Relaxed structures: Sc2AgGa

One point defect at a time was put into Sc2AgGa: Sc-on-Ga antisite; C interstitial. The perfect cell has 32 atoms. Its lattice was held, and the atoms relaxed.

A neutral Sc-on-Ga antisite in Sc2AgGa (Fm-3m), 32-atom cell, relaxed in r2SCAN:
{"group": "Fm-3m", "cell": {"a": 13.543}, "sites": [["Ag", "8c", 0.25, 0.25, 0.25], ["Ag", "24e", 0, 0, 0.2657], ["Ga", "4a", 0, 0, 0], ["Ga", "24d", 0, 0.25, 0.25], ["Sc", "4b", 0, 0, 0.5], ["Sc", "32f", 0.1222, 0.1222, 0.1222], ["Sc", "32f", 0.1296, 0.1296, 0.3704]]}

A neutral Sc-on-Ga antisite in Sc2AgGa (Fm-3m), 32-atom cell, relaxed in PBEsol:
{"group": "Fm-3m", "cell": {"a": 13.425}, "sites": [["Ag", "8c", 0.25, 0.25, 0.25], ["Ag", "24e", 0, 0, 0.2611], ["Ga", "4a", 0, 0, 0], ["Ga", "24d", 0, 0.25, 0.25], ["Sc", "4b", 0, 0, 0.5], ["Sc", "32f", 0.1229, 0.1229, 0.1229], ["Sc", "32f", 0.1286, 0.1286, 0.3714]]}

A neutral C interstitial in Sc2AgGa (Fm-3m), 32-atom cell, relaxed in r2SCAN:
{"group": "Fmm2", "cell": {"a": 13.543, "b": 13.543, "c": 13.543}, "sites": [["Ag", "4a", 0, 0, 0.0062], ["Ag", "4a", 0, 0, 0.5371], ["Ag", "8b", 0.25, 0.25, 0.4875], ["Ag", "8c", 0, 0.2495, 0.751], ["Ag", "8d", 0.2494, 0, 0.7512], ["C", "4a", 0, 0, 0.3786], ["Ga", "4a", 0, 0, 0.2282], ["Ga", "4a", 0, 0, 0.7446], ["Ga", "8b", 0.25, 0.25, 0.2608], ["Ga", "8c", 0, 0.2487, 0.0027], ["Ga", "8d", 0.2487, 0, 0.0027], ["Sc", "16e", 0.1157, 0.1157, 0.3777], ["Sc", "16e", 0.1233, 0.1233, 0.8757], ["Sc", "16e", 0.1291, 0.129, 0.1257], ["Sc", "16e", 0.1303, 0.1302, 0.6286]]}

A neutral C interstitial in Sc2AgGa (Fm-3m), 32-atom cell, relaxed in PBEsol:
33
Lattice="0 6.7124 6.7124 6.7124 0 6.7124 6.7124 6.7124 0" pbc="T T T"
Sc 1.594 1.663 1.621
Sc 4.889 5.044 1.797
Ag 3.333 0.078 3.356
Ga 3.33 3.036 3.356
Ag 6.698 3.347 3.356
C 3.331 5.063 3.356
Ga 6.706 6.721 3.356
Sc 1.773 5.046 4.915
Sc 4.889 5.044 4.915
Sc 8.393 5.021 5.008
Sc 5.068 1.665 5.092
Sc 5.082 8.411 5.106
Sc 8.306 8.376 5.091
Ag 10.041 3.341 6.704
Ga 6.688 3.483 6.713
Ag 6.685 6.515 6.712
Ga 3.332 6.725 6.732
Ga 10.044 6.725 6.693
Ag 10.041 10.053 6.72
Ga 6.688 10.195 6.712
Ag 6.685 13.227 6.713
Sc 5.068 8.377 8.333
Sc 8.292 8.41 8.319
Sc 11.794 8.411 8.319
Sc 4.981 5.019 8.417
Sc 8.393 11.733 8.417
Sc 8.485 5.046 8.51
Ga 6.666 6.721 10.069
Ag 10.044 7.177 10.069
Ga 10.042 9.958 10.069
Ag 13.391 10.059 10.069
Sc 11.693 11.731 11.721
Sc 8.292 8.41 11.818
